Computed properties of Hg3Bi2 (P-3m1)

Hg3Bi2 was built from Au3Bi2 (P-3m1; itself made from Au3In2 by substitution) by replacing Au by Hg.

How was it computed?
We optimised the atoms and lattice with plane-wave PBE in VASP, keeping the symmetry. For comparison we relaxed it with the machine-learned potential PET-OMAD-S.

Computing times, on virtual CPUs of a shared server
Method | k-points | One run
PBE (VASP) | 8×8×5 | not given
rSCAN (GPAW) | 8×8×5 | 3.3 min on 8 CPUs
PET-OMAD-S | n/a | under 1 s on 1 CPU
One run is the wall time to compute the 5-atom cell from scratch, at fixed geometry with those k-points, plus any analysis of its bands, orbitals and charges, which differs between methods.

An atom moved by 0.9 Å as the cell relaxed, so its bonds may not be those that it was built with. The cell's proportions changed by 60% as it relaxed. The density of states is a broadened average over interpolated bands, and can be 20% or more from the value at the Fermi level itself.

What does the calculation predict?
Property | PBE | PET-OMAD-S
Formation energy (eV/atom) | 0.029 | 0.045
Volume per atom (Å³) | 34.28 | 28.85
Bulk modulus (GPa) | n/a | 33
Density of states at E_F (states/eV per atom) | 0.32 | n/a
Highest phonon at Γ (cm⁻¹) | n/a | 93

It has no band gap in PBE, and the states at the Fermi level are mainly Bi p, Hg p and Hg s.

What is known of its stability?
At 0 K, local-orbital PBEsol in the program CP2K finds no imaginary vibration at the zone centre. In PBE it is unstable against its elements.

Where are the atoms?
The crystal is trigonal (P-3m1). Its primitive cell in JSON:
{"lattice_angstrom": [[4.4553, 0.0, 0.0], [-2.2277, 3.8584, 0.0], [0.0, 0.0, 9.972]], "species": ["Hg", "Hg", "Hg", "Bi", "Bi"], "fractional": [[0.6667, 0.3333, 0.8197], [0.3333, 0.6667, 0.1803], [0.0, 0.0, 0.0], [0.6667, 0.3333, 0.4129], [0.3333, 0.6667, 0.5871]]}